Relaxed structures: PdPt2NiGe2

Superlattices of PdPt2NiGe2 and PdPt2NiSi2 were built with (0001) interfaces. Each has n planes of Ge and then n of Si, and n was varied. Indices refer to the conventional cell of the ordered crystal (P3m1). Each stands free: its atoms and lattice relaxed, so the two kinds of layer share one in-plane lattice. The two pure crystals are given unstrained, in the same structure.

PdPt2NiSiGe (P3m1), 1 + 1 superlattice, relaxed in PBEsol (VASP):
{"group": "P3m1", "cell": {"a": 3.965, "c": 6.295}, "sites": [["Ge", "1b", "1/3", "2/3", 0.2988], ["Ni", "1a", 0, 0, 0.2082], ["Pd", "1c", "2/3", "1/3", 0.9856], ["Pt", "1b", "1/3", "2/3", 0.7167], ["Pt", "1c", "2/3", "1/3", 0.4561], ["Si", "1a", 0, 0, 0.8346]]}

PdPt2NiSiGe (P3m1), 2 + 2 superlattice, relaxed in r2SCAN (VASP):
{"group": "P3m1", "cell": {"a": 3.955, "c": 13.0}, "sites": [["Ge", "1a", 0, 0, 0.9187], ["Ge", "1b", "1/3", "2/3", 0.1548], ["Ni", "1a", 0, 0, 0.1085], ["Ni", "1a", 0, 0, 0.6033], ["Pd", "1c", "2/3", "1/3", 0.4926], ["Pd", "1c", "2/3", "1/3", 0.9974], ["Pt", "1b", "1/3", "2/3", 0.3584], ["Pt", "1b", "1/3", "2/3", 0.8456], ["Pt", "1c", "2/3", "1/3", 0.2286], ["Pt", "1c", "2/3", "1/3", 0.7156], ["Si", "1a", 0, 0, 0.4211], ["Si", "1b", "1/3", "2/3", 0.6554]]}

PdPt2NiSiGe (P3m1), 2 + 2 superlattice, relaxed in PBEsol (VASP):
{"group": "P3m1", "cell": {"a": 3.955, "c": 12.722}, "sites": [["Ge", "1a", 0, 0, 0.9179], ["Ge", "1b", "1/3", "2/3", 0.1516], ["Ni", "1a", 0, 0, 0.1105], ["Ni", "1a", 0, 0, 0.6043], ["Pd", "1c", "2/3", "1/3", 0.4931], ["Pd", "1c", "2/3", "1/3", 0.9978], ["Pt", "1b", "1/3", "2/3", 0.3592], ["Pt", "1b", "1/3", "2/3", 0.8466], ["Pt", "1c", "2/3", "1/3", 0.2305], ["Pt", "1c", "2/3", "1/3", 0.7175], ["Si", "1a", 0, 0, 0.419], ["Si", "1b", "1/3", "2/3", 0.6521]]}

PdPt2NiSiGe (P3m1), 3 + 3 superlattice, relaxed in r2SCAN (VASP):
{"group": "P3m1", "cell": {"a": 3.955, "c": 19.467}, "sites": [["Ge", "1a", 0, 0, 0.9467], ["Ge", "1b", "1/3", "2/3", 0.1048], ["Ge", "1b", "1/3", "2/3", 0.7652], ["Ni", "1a", 0, 0, 0.0735], ["Ni", "1a", 0, 0, 0.4042], ["Ni", "1a", 0, 0, 0.7313], ["Pd", "1c", "2/3", "1/3", 0.3305], ["Pd", "1c", "2/3", "1/3", 0.6577], ["Pd", "1c", "2/3", "1/3", 0.9999], ["Pt", "1b", "1/3", "2/3", 0.2408], ["Pt", "1b", "1/3", "2/3", 0.5671], ["Pt", "1b", "1/3", "2/3", 0.8996], ["Pt", "1c", "2/3", "1/3", 0.154], ["Pt", "1c", "2/3", "1/3", 0.4795], ["Pt", "1c", "2/3", "1/3", 0.8133], ["Si", "1a", 0, 0, 0.2826], ["Si", "1a", 0, 0, 0.6104], ["Si", "1b", "1/3", "2/3", 0.439]]}

PdPt2NiSiGe (P3m1), 3 + 3 superlattice, relaxed in PBEsol (VASP):
{"group": "P3m1", "cell": {"a": 3.955, "c": 19.057}, "sites": [["Ge", "1a", 0, 0, 0.946], ["Ge", "1b", "1/3", "2/3", 0.1025], ["Ge", "1b", "1/3", "2/3", 0.7632], ["Ni", "1a", 0, 0, 0.0747], ["Ni", "1a", 0, 0, 0.405], ["Ni", "1a", 0, 0, 0.7326], ["Pd", "1c", "2/3", "1/3", 0.0001], ["Pd", "1c", "2/3", "1/3", 0.3309], ["Pd", "1c", "2/3", "1/3", 0.6582], ["Pt", "1b", "1/3", "2/3", 0.2412], ["Pt", "1b", "1/3", "2/3", 0.5677], ["Pt", "1b", "1/3", "2/3", 0.9003], ["Pt", "1c", "2/3", "1/3", 0.1551], ["Pt", "1c", "2/3", "1/3", 0.4808], ["Pt", "1c", "2/3", "1/3", 0.8145], ["Si", "1a", 0, 0, 0.2812], ["Si", "1a", 0, 0, 0.6094], ["Si", "1b", "1/3", "2/3", 0.4367]]}

PdPt2NiSiGe (P3m1), 4 + 4 superlattice, relaxed in r2SCAN (VASP):
{"group": "P3m1", "cell": {"a": 3.954, "c": 26.006}, "sites": [["Ge", "1a", 0, 0, 0.7069], ["Ge", "1a", 0, 0, 0.9613], ["Ge", "1b", "1/3", "2/3", 0.0797], ["Ge", "1b", "1/3", "2/3", 0.8252], ["Ni", "1a", 0, 0, 0.0563], ["Ni", "1a", 0, 0, 0.3041], ["Ni", "1a", 0, 0, 0.5495], ["Ni", "1a", 0, 0, 0.8017], ["Pd", "1c", "2/3", "1/3", 0.0012], ["Pd", "1c", "2/3", "1/3", 0.2486], ["Pd", "1c", "2/3", "1/3", 0.4937], ["Pd", "1c", "2/3", "1/3", 0.7463], ["Pt", "1b", "1/3", "2/3", 0.1816], ["Pt", "1b", "1/3", "2/3", 0.426], ["Pt", "1b", "1/3", "2/3", 0.6705], ["Pt", "1b", "1/3", "2/3", 0.9261], ["Pt", "1c", "2/3", "1/3", 0.1166], ["Pt", "1c", "2/3", "1/3", 0.3603], ["Pt", "1c", "2/3", "1/3", 0.6055], ["Pt", "1c", "2/3", "1/3", 0.8618], ["Si", "1a", 0, 0, 0.213], ["Si", "1a", 0, 0, 0.4586], ["Si", "1b", "1/3", "2/3", 0.3301], ["Si", "1b", "1/3", "2/3", 0.5754]]}

PdPt2NiSiGe (P3m1), 4 + 4 superlattice, relaxed in PBEsol (VASP):
{"group": "P3m1", "cell": {"a": 3.955, "c": 25.442}, "sites": [["Ge", "1a", 0, 0, 0.7066], ["Ge", "1a", 0, 0, 0.9608], ["Ge", "1b", "1/3", "2/3", 0.078], ["Ge", "1b", "1/3", "2/3", 0.8237], ["Ni", "1a", 0, 0, 0.0573], ["Ni", "1a", 0, 0, 0.3046], ["Ni", "1a", 0, 0, 0.5501], ["Ni", "1a", 0, 0, 0.8027], ["Pd", "1c", "2/3", "1/3", 0.0014], ["Pd", "1c", "2/3", "1/3", 0.2489], ["Pd", "1c", "2/3", "1/3", 0.4939], ["Pd", "1c", "2/3", "1/3", 0.7465], ["Pt", "1b", "1/3", "2/3", 0.1819], ["Pt", "1b", "1/3", "2/3", 0.4263], ["Pt", "1b", "1/3", "2/3", 0.671], ["Pt", "1b", "1/3", "2/3", 0.9267], ["Pt", "1c", "2/3", "1/3", 0.1175], ["Pt", "1c", "2/3", "1/3", 0.3613], ["Pt", "1c", "2/3", "1/3", 0.6064], ["Pt", "1c", "2/3", "1/3", 0.8626], ["Si", "1a", 0, 0, 0.2118], ["Si", "1a", 0, 0, 0.4577], ["Si", "1b", "1/3", "2/3", 0.3282], ["Si", "1b", "1/3", "2/3", 0.5738]]}

PdPt2NiSi2 (P3m1), relaxed in PBEsol (VASP):
{"group": "P3m1", "cell": {"a": 3.908, "c": 6.331}, "sites": [["Ni", "1a", 0, 0, 0.212], ["Pd", "1b", "1/3", "2/3", 0.9875], ["Pt", "1b", "1/3", "2/3", 0.4443], ["Pt", "1c", "2/3", "1/3", 0.7083], ["Si", "1a", 0, 0, 0.8383], ["Si", "1c", "2/3", "1/3", 0.3096]]}
